Relaxed structures: Ag4Au4Al

In Ag4Au4Al, a fraction x of the Au atoms was replaced by Cu. Every composition used one cell of 9 atoms with 4 of these sites, and the atoms and the lattice relaxed.

Ag4Au4Al (Cm), relaxed in HSE12:
{"group": "Cm", "cell": {"a": 12.209, "b": 4.162, "c": 8.633, "beta": 134.91}, "sites": [["Ag", "2a", 0.0013, 0, 0.3341], ["Ag", "2a", 0.1627, 0.5, 0.6635], ["Ag", "2a", 0.1675, 0.5, 0.334], ["Ag", "2a", 0.1694, 0.5, 0.0023], ["Al", "2a", 0.4932, 0.5, 0.9875], ["Au", "2a", 0.0016, 0, 0.6751], ["Au", "2a", 0.3206, 0, 0.3205], ["Au", "2a", 0.3402, 0, 0.6789], ["Au", "2a", 0.3434, 0, 0.0042]]}

CuAg4Au3Al (Cm), relaxed in PBEsol:
{"group": "Cm", "cell": {"a": 11.625, "b": 4.069, "c": 8.389, "beta": 133.54}, "sites": [["Ag", "2a", 0.0028, 0, 0.3387], ["Ag", "2a", 0.1637, 0.5, 0.999], ["Ag", "2a", 0.1687, 0.5, 0.6667], ["Ag", "2a", 0.1687, 0.5, 0.3396], ["Al", "2a", 0.4967, 0.5, 0.9948], ["Au", "2a", 0.3252, 0, 0.3271], ["Au", "2a", 0.3441, 0, 0.9895], ["Au", "2a", 0.4957, 0.5, 0.6807], ["Cu", "2a", 0.3344, 0, 0.6639]]}

CuAg4Au3Al (Cm), relaxed in HSE06:
{"group": "Cm", "cell": {"a": 11.739, "b": 4.15, "c": 8.493, "beta": 133.44}, "sites": [["Ag", "2a", 0.0019, 0, 0.3387], ["Ag", "2a", 0.1644, 0.5, 0.9994], ["Ag", "2a", 0.1673, 0.5, 0.6666], ["Ag", "2a", 0.1694, 0.5, 0.3404], ["Al", "2a", 0.496, 0.5, 0.9943], ["Au", "2a", 0.3232, 0, 0.3249], ["Au", "2a", 0.3462, 0, 0.9889], ["Au", "2a", 0.4962, 0.5, 0.6831], ["Cu", "2a", 0.3353, 0, 0.6637]]}

Cu2Ag4Au2Al (Cm), relaxed in PBEsol:
{"group": "Cm", "cell": {"a": 11.632, "b": 3.917, "c": 8.39, "beta": 133.6}, "sites": [["Ag", "2a", 0.1613, 0.5, 0.9975], ["Ag", "2a", 0.1673, 0.5, 0.341], ["Ag", "2a", 0.1679, 0.5, 0.6621], ["Ag", "2a", 0.496, 0.5, 0.6707], ["Al", "2a", 0.4972, 0.5, 0.0009], ["Au", "2a", 0.3344, 0, 0.3312], ["Au", "2a", 0.3451, 0, 0.9995], ["Cu", "2a", 0.0002, 0, 0.3334], ["Cu", "2a", 0.3306, 0, 0.6638]]}

Cu2Ag4Au2Al (Cm), relaxed in HSE06:
{"group": "Cm", "cell": {"a": 11.807, "b": 3.988, "c": 8.519, "beta": 133.71}, "sites": [["Ag", "2a", 0.1624, 0.5, 0.9981], ["Ag", "2a", 0.1674, 0.5, 0.662], ["Ag", "2a", 0.1679, 0.5, 0.3415], ["Ag", "2a", 0.4964, 0.5, 0.6708], ["Al", "2a", 0.4965, 0.5, 0.002], ["Au", "2a", 0.3325, 0, 0.3294], ["Au", "2a", 0.3467, 0, 0.9996], ["Cu", "2a", 0.3322, 0, 0.6659], ["Cu", "2a", 0.4979, 0.5, 0.3306]]}

Cu2Ag4Au2Al (Cm), relaxed in HSE12:
{"group": "Cm", "cell": {"a": 11.819, "b": 3.99, "c": 8.523, "beta": 133.8}, "sites": [["Ag", "2a", 0.1625, 0.5, 0.9982], ["Ag", "2a", 0.1673, 0.5, 0.6619], ["Ag", "2a", 0.168, 0.5, 0.3416], ["Ag", "2a", 0.4965, 0.5, 0.6707], ["Al", "2a", 0.4964, 0.5, 0.0021], ["Au", "2a", 0.3323, 0, 0.3292], ["Au", "2a", 0.3467, 0, 0.9997], ["Cu", "2a", 0.3326, 0, 0.6664], ["Cu", "2a", 0.4977, 0.5, 0.3304]]}

Cu3Ag4AuAl (Cm), relaxed in PBEsol:
{"group": "Cm", "cell": {"a": 11.762, "b": 3.839, "c": 8.295, "beta": 134.79}, "sites": [["Ag", "2a", 0.1633, 0.5, 0.326], ["Ag", "2a", 0.1703, 0.5, 0.0064], ["Ag", "2a", 0.1763, 0.5, 0.6761], ["Ag", "2a", 0.4948, 0.5, 0.3262], ["Al", "2a", 0.4945, 0.5, 0.9919], ["Au", "2a", 0.4919, 0.5, 0.6644], ["Cu", "2a", 0.3332, 0, 0.3363], ["Cu", "2a", 0.3375, 0, 0.996], ["Cu", "2a", 0.338, 0, 0.6767]]}

Cu3Ag4AuAl (Cm), relaxed in HSE06:
{"group": "Cm", "cell": {"a": 11.951, "b": 3.906, "c": 8.417, "beta": 134.68}, "sites": [["Ag", "2a", 0.1632, 0.5, 0.3254], ["Ag", "2a", 0.1701, 0.5, 0.0061], ["Ag", "2a", 0.1757, 0.5, 0.676], ["Ag", "2a", 0.4947, 0.5, 0.3263], ["Al", "2a", 0.4937, 0.5, 0.9898], ["Au", "2a", 0.4918, 0.5, 0.6656], ["Cu", "2a", 0.3335, 0, 0.338], ["Cu", "2a", 0.3384, 0, 0.9952], ["Cu", "2a", 0.339, 0, 0.6776]]}

Cu4Ag4Al (Cm), relaxed in PBEsol:
{"group": "Cm", "cell": {"a": 11.635, "b": 3.741, "c": 8.227, "beta": 134.74}, "sites": [["Ag", "2a", 0.1618, 0.5, 0.9946], ["Ag", "2a", 0.1705, 0.5, 0.6739], ["Ag", "2a", 0.1732, 0.5, 0.3373], ["Ag", "2a", 0.4916, 0.5, 0.3262], ["Al", "2a", 0.4928, 0.5, 0.9883], ["Cu", "2a", 0.3361, 0, 0.9957], ["Cu", "2a", 0.3388, 0, 0.3473], ["Cu", "2a", 0.3418, 0, 0.6735], ["Cu", "2a", 0.4934, 0.5, 0.6631]]}

Cu4Ag4Al (Cm), relaxed in HSE06:
{"group": "Cm", "cell": {"a": 11.815, "b": 3.837, "c": 8.348, "beta": 134.87}, "sites": [["Ag", "2a", 0.1614, 0.5, 0.9945], ["Ag", "2a", 0.1705, 0.5, 0.6741], ["Ag", "2a", 0.1728, 0.5, 0.337], ["Ag", "2a", 0.4922, 0.5, 0.3265], ["Al", "2a", 0.493, 0.5, 0.9879], ["Cu", "2a", 0.3372, 0, 0.3448], ["Cu", "2a", 0.3372, 0, 0.9957], ["Cu", "2a", 0.3417, 0, 0.6751], ["Cu", "2a", 0.494, 0.5, 0.6645]]}

Cu4Ag4Al (Cm), relaxed in HSE12:
{"group": "Cm", "cell": {"a": 11.811, "b": 3.843, "c": 8.348, "beta": 134.88}, "sites": [["Ag", "2a", 0.1613, 0.5, 0.9945], ["Ag", "2a", 0.1705, 0.5, 0.674], ["Ag", "2a", 0.1729, 0.5, 0.337], ["Ag", "2a", 0.4924, 0.5, 0.3266], ["Al", "2a", 0.4931, 0.5, 0.988], ["Cu", "2a", 0.3369, 0, 0.3441], ["Cu", "2a", 0.3371, 0, 0.9959], ["Cu", "2a", 0.3415, 0, 0.6751], ["Cu", "2a", 0.4943, 0.5, 0.6648]]}
